Relaxed structures: Zr2Si

In Zr2Si, one Si atom in 8 was replaced by Cr or Pd. All runs used one cell of 24 atoms, in which the atoms and the lattice relaxed.

Zr2Si (I4/mcm), relaxed in r2SCAN+rVV10:
{"group": "I4/mcm", "cell": {"a": 6.614, "c": 5.285}, "sites": [["Si", "4a", 0, 0, 0.25], ["Zr", "8h", 0.1574, 0.3426, 0.5]]}

Cr substituting for Si in Zr2Si (I4/mcm), 1 in 8, relaxed in r2SCAN:
{"group": "I422", "cell": {"a": 9.314, "c": 10.741}, "sites": [["Cr", "2b", 0, 0, 0.5], ["Si", "2a", 0, 0, 0], ["Si", "4c", 0, 0.5, 0], ["Si", "4d", 0, 0.5, 0.25], ["Si", "4e", 0, 0, 0.2528], ["Zr", "16k", 0.0891, 0.2478, 0.3739], ["Zr", "16k", 0.0918, 0.2496, 0.876]]}

Cr substituting for Si in Zr2Si (I4/mcm), 1 in 8, relaxed in PBEsol:
{"group": "I422", "cell": {"a": 9.209, "c": 10.662}, "sites": [["Cr", "2b", 0, 0, 0.5], ["Si", "2a", 0, 0, 0], ["Si", "4c", 0, 0.5, 0], ["Si", "4d", 0, 0.5, 0.25], ["Si", "4e", 0, 0, 0.2533], ["Zr", "16k", 0.0894, 0.2477, 0.3745], ["Zr", "16k", 0.0916, 0.2494, 0.876]]}

Cr substituting for Si in Zr2Si (I4/mcm), 1 in 8, relaxed in r2SCAN+rVV10:
{"group": "I422", "cell": {"a": 9.291, "c": 10.714}, "sites": [["Cr", "2b", 0, 0, 0.5], ["Si", "2a", 0, 0, 0], ["Si", "4c", 0, 0.5, 0], ["Si", "4d", 0, 0.5, 0.25], ["Si", "4e", 0, 0, 0.2527], ["Zr", "16k", 0.0893, 0.2479, 0.3739], ["Zr", "16k", 0.0919, 0.2496, 0.876]]}

Cr substituting for Si in Zr2Si (I4/mcm), 1 in 8, relaxed in HSE06:
{"group": "I422", "cell": {"a": 9.297, "c": 10.706}, "sites": [["Cr", "2b", 0, 0, 0.5], ["Si", "2a", 0, 0, 0], ["Si", "4c", 0, 0.5, 0], ["Si", "4d", 0, 0.5, 0.25], ["Si", "4e", 0, 0, 0.2498], ["Zr", "16k", 0.0883, 0.2475, 0.3726], ["Zr", "16k", 0.0928, 0.2503, 0.876]]}

Pd substituting for Si in Zr2Si (I4/mcm), 1 in 8, relaxed in r2SCAN:
{"group": "I422", "cell": {"a": 9.359, "c": 10.7}, "sites": [["Pd", "2b", 0, 0, 0.5], ["Si", "2a", 0, 0, 0], ["Si", "4c", 0, 0.5, 0], ["Si", "4d", 0, 0.5, 0.25], ["Si", "4e", 0, 0, 0.2511], ["Zr", "16k", 0.0923, 0.2522, 0.3716], ["Zr", "16k", 0.0929, 0.2495, 0.8748]]}

Pd substituting for Si in Zr2Si (I4/mcm), 1 in 8, relaxed in PBEsol:
{"group": "I422", "cell": {"a": 9.259, "c": 10.618}, "sites": [["Pd", "2b", 0, 0, 0.5], ["Si", "2a", 0, 0, 0], ["Si", "4c", 0, 0.5, 0], ["Si", "4d", 0, 0.5, 0.25], ["Si", "4e", 0, 0, 0.2515], ["Zr", "16k", 0.0926, 0.2521, 0.3724], ["Zr", "16k", 0.0928, 0.2496, 0.875]]}

Pd substituting for Si in Zr2Si (I4/mcm), 1 in 8, relaxed in r2SCAN+rVV10:
{"group": "I422", "cell": {"a": 9.336, "c": 10.672}, "sites": [["Pd", "2b", 0, 0, 0.5], ["Si", "2a", 0, 0, 0], ["Si", "4c", 0, 0.5, 0], ["Si", "4d", 0, 0.5, 0.25], ["Si", "4e", 0, 0, 0.251], ["Zr", "16k", 0.0924, 0.252, 0.3718], ["Zr", "16k", 0.0931, 0.2495, 0.8748]]}

Pd substituting for Si in Zr2Si (I4/mcm), 1 in 8, relaxed in HSE06:
{"group": "I422", "cell": {"a": 9.345, "c": 10.663}, "sites": [["Pd", "2b", 0, 0, 0.5], ["Si", "2a", 0, 0, 0], ["Si", "4c", 0, 0.5, 0], ["Si", "4d", 0, 0.5, 0.25], ["Si", "4e", 0, 0, 0.2516], ["Zr", "16k", 0.0925, 0.2524, 0.3706], ["Zr", "16k", 0.0933, 0.2494, 0.8741]]}
